Trigonal PbCu3Cr4O12 from first principles

The starting structure is that of PbCu3Sn4O12 (Im-3), with Sn replaced by Cr.

VASP relaxed the atoms and the lattice in PBE+U, with PBE PAW potentials (O, Cr_pv, Cu, Pb_d), a 520 eV cutoff, Gaussian smearing of 0.05 eV, U = 3.7 eV on Cr d and 4×4×4 k-points along the computed cell's own vectors. r2SCAN was run once at that geometry, with no U, from the same starting spins. Its potential for Cr has the 3p shell in the core. The spins are collinear and spin–orbit coupling is left out, so no moment has an orbital part. An atom's moment is the part within a sphere round it, so the atoms' moments needn't add up to the cell's. In a test, such moments on V to Ni lay typically 0.2 to 0.4 μB from measured ordered moments. In a test, a search of spin orders like the one below ended with antiparallel spins for three in four known antiferromagnets, and with parallel ones for seven in eight ferromagnets.

Computing times, on virtual CPUs of a shared Intel Xeon server
Method | k-points | Work | Runs | Total CPU time
PBE+U (VASP) | 4×4×4 | 1 cell of 20 atoms, relaxed | 6 | 62 min
r2SCAN (VASP) | 4×4×4 | 1 cell of 20 atoms, fixed geometry | 1 | 30 min
A total includes any relaxation, mostly from another method's geometry, and further runs for band edges, spin states, other properties or references, whose cells and meshes can differ.

The relaxed crystal lies within 0.1 Å of the higher symmetry Im-3. In a test of crystals so near a higher symmetry, about one in twenty had stopped over 1 meV per atom short of its minimum. The PBE+U formation energy is against the pure elements, each relaxed by the same method but with no U on Cr. It includes the fitted corrections of Wang et al. (2021) that the Materials Project uses: −0.687 eV for each O and −1.999 eV for each Cr. In a test on known compounds, such values lay typically 0.05 eV per atom from measured enthalpies, and over 0.18 in one case of ten. It doesn't show whether the crystal is stable against other compounds.

The crystal is trigonal, R-3 (No. 148, hexagonal axes), with a = 10.537 Å, c = 6.422 Å. These and the sites are of the conventional cell, and the computed one has 20 atoms.

Element | Site | Position | Spin moment in PBE+U (μB) | Spin moment in r2SCAN (μB)
O | 18f | 0.1645, 0.1533, 0.3276 | −0.03 | −0.02
O | 18f | 0.0468, 0.2631, 0.0945 | −0.08 | −0.06
Cr | 9d | 0, 1/2, 1/2 | 2.82 | 2.62
Cr | 3b | 0, 0, 1/2 | −2.81 | −2.62
Cu | 9e | 0, 1/2, 0 | 0.02 | 0.07
Pb | 3a | 0, 0, 0 | −0.15 | −0.09

Property | Method and value
Net spin moment of the 20-atom cell | PBE+U gives 5.00 μB, r2SCAN gives 5.01 μB
Formation energy | PBE+U gives −1.670 eV/atom
Volume | PBE+U gives 10.29 Å³ per atom

In PBE+U the state given has antiparallel spins that don't cancel, and a gap at the computed k-points. Its spins started with sizes of 4 μB on Cr. The crystal was first relaxed from a start with parallel spins, and two other patterns of signs were then tried at that geometry. The lower lay 21 meV per atom of Cr below the first state, so it was relaxed in its turn and is the one given. The first had parallel spins, with a net moment of 10.94 μB for this cell. An order that wasn't tried may lie lower. The relaxation kept the symmetry of the atoms and their starting spins. Any distortions of under 0.02 Å were then averaged out. The crystal started in the space group Im-3 and ended in R-3. That change may belong to this one state at 0 K, and need not be seen in a sample.